Computed properties of W7Ru (C2/m)

W7Ru was derived from W7Ag (C2/m; itself made from W by substitution) by replacing Ag by Ru.

How was it computed?
We optimised the atoms and lattice with plane-wave r2SCAN, keeping the symmetry. For comparison we relaxed it with the hybrid HSE06.

Computing times, on virtual CPUs of a shared AMD EPYC server
Method | k-points | One run
r2SCAN | 9×9×8 | 2.1 min on 1 CPU
r2SCAN+SOC | 9×9×8 | 2.5 min on 6 CPUs
HSE06 | 7×7×7 | 88 s on 8 CPUs
HISS | 7×7×7 | 87 s on 8 CPUs
One run is the wall time to compute the 8-atom cell from scratch, at fixed geometry with those k-points, plus any analysis of its bands, orbitals and charges, which differs between methods.

The resistivity is only the part that phonons cause in a perfect, ordered crystal, by the Boltzmann equation with harmonic phonons and no thermal expansion. In tests, half of 74 compounds measured 1.1 to 2 times r2SCAN's value, or 1.2 to 2.1 times PBEsol's, in part from their defects. A quarter measured more, carbides often several times as much, and a few about a third less than was computed. Spin-orbit coupling is left out, and can matter with W: in tests with Ta, W, Re, Ir and Pt, leaving it out put the resistivity 4 to 36% low. The mean over directions is the inverse of the mean conductivity, and is near a polycrystal's value. HSE06 tends to make a metal's bands too wide and its moments too large, so a GGA is often nearer to measurement.

Where are the atoms?
data_W7Ru
_symmetry_space_group_name_H-M 'C2/m'
_symmetry_Int_Tables_number 12
_cell_length_a 5.47
_cell_length_b 8.895
_cell_length_c 5.463
_cell_angle_alpha 90
_cell_angle_beta 109.55
_cell_angle_gamma 90
loop_
_atom_site_label
_atom_site_fract_x
_atom_site_fract_y
_atom_site_fract_z
Ru1 0 0.5 0
W1 0.2538 0.246 0.2495
W2 0 0 0
W3 0 0.5 0.5
W4 0 0 0.5

What does the calculation predict?
Formation energy (eV/atom): r2SCAN gives 0.089, HSE06 gives 0.098
Volume per atom (Å³): r2SCAN gives 15.65, HSE06 gives 15.55
Resistivity from phonons at 300 K (mean over directions), in μΩ cm: r2SCAN gives 25.7

It has no band gap in r2SCAN, and the states at the Fermi level are mainly W d and Ru d. It has none in HSE06 or HISS either. The tight-binding model GFN1-xTB disagrees on the volume per atom, giving 16.86 Å³.

What is known of its stability?
At 0 K, r2SCAN finds no imaginary vibration in a supercell of 64 atoms. In r2SCAN it is unstable against its elements.